Crystal record: V4Ru3Co (P4/mmm)

The starting structure is a calculated one from the Alexandria database (agm005984295).

Method
The DFT code relaxed the cell in r2SCAN, with the DFT code's soft PAW datasets, plane waves to 500 eV, Gaussian smearing of 0.1 eV. A copy was also relaxed with PBEsol and the machine-learned potential MACE-MPA-0.

Computing times, on virtual CPUs of a shared AMD EPYC server
Method | k-points | One run
r2SCAN | 13×13×3 | 90 s on 1 CPU
PBEsol | 13×13×3 | 58 s on 1 CPU
r2SCAN (second run) | 13×13×3 | 80 s on 2 CPUs
MACE-MPA-0 | n/a | under 1 s on 1 CPU
PBEsol+DMFT (w2dynamics) | 12×12×4 | not given
One run is the wall time to compute the 8-atom cell from scratch, at fixed geometry with those k-points, plus any analysis of its bands, orbitals and charges, which differs between methods. DMFT's k-points and times are for primitive cells, which can have fewer atoms, and one run covers its bands and all the iterations of its loop.

r2SCAN tends to overstate a metal's moments. The density of states is a broadened average over interpolated bands, and can be 20% or more from the value at the Fermi level itself. Bulk V4Ru3Co was computed with parallel spins. At its relaxed geometry under PBEsol, one antiparallel start ends within 15 meV per magnetic atom, so the true order is left open. That test may not hold for r2SCAN, which finds much larger moments.

Structure
The crystal is tetragonal (P4/mmm). Its primitive cell in POSCAR format:
V4Ru3Co
1.0
2.9861 0 0
0 2.9861 0
0 0 11.7409
V Co Ru
4 1 3
Direct
0 0 0.116
0 0 0.884
0 0 0.372
0 0 0.628
0.5 0.5 0
0.5 0.5 0.5
0.5 0.5 0.2432
0.5 0.5 0.7568

Properties
Property | r2SCAN | PBEsol | MACE-MPA-0
Formation energy (eV/atom) | −0.282 | −0.196 | −0.200
Spin moment per atom (μB) | 0.54 | 0.17 | n/a
Volume per atom (Å³) | 13.09 | 12.72 | 13.20
Bulk modulus (GPa) | n/a | 261 | n/a
Density of states at E_F (states/eV per atom) | 0.95 | 1.30 | n/a
Shear modulus (GPa) | n/a | 83 | n/a

It has no band gap in r2SCAN, and the states at the Fermi level are mainly V d. The hybrid HSE06 in a DFT program has no result, as its electronic state failed the program's own checks. Dynamical mean-field theory (PBEsol+DMFT in w2dynamics; U = 7.3 eV and J = 0.88 eV on Co d; U = 4.7 eV and J = 0.62 eV on Ru d; U = 4.9 eV and J = 0.64 eV on V d) describes the paramagnet at 600 K. Such results depend on U and J. The paramagnet is a metal whose quasiparticles are damped, so its mass enhancement is rough. It has a mass enhancement of 1.8 and unscreened d moments of up to 0.9 μB.

Stability
At 0 K, PBEsol finds no imaginary vibration at the zone centre, though MACE-MPA-0 finds it unstable against strain.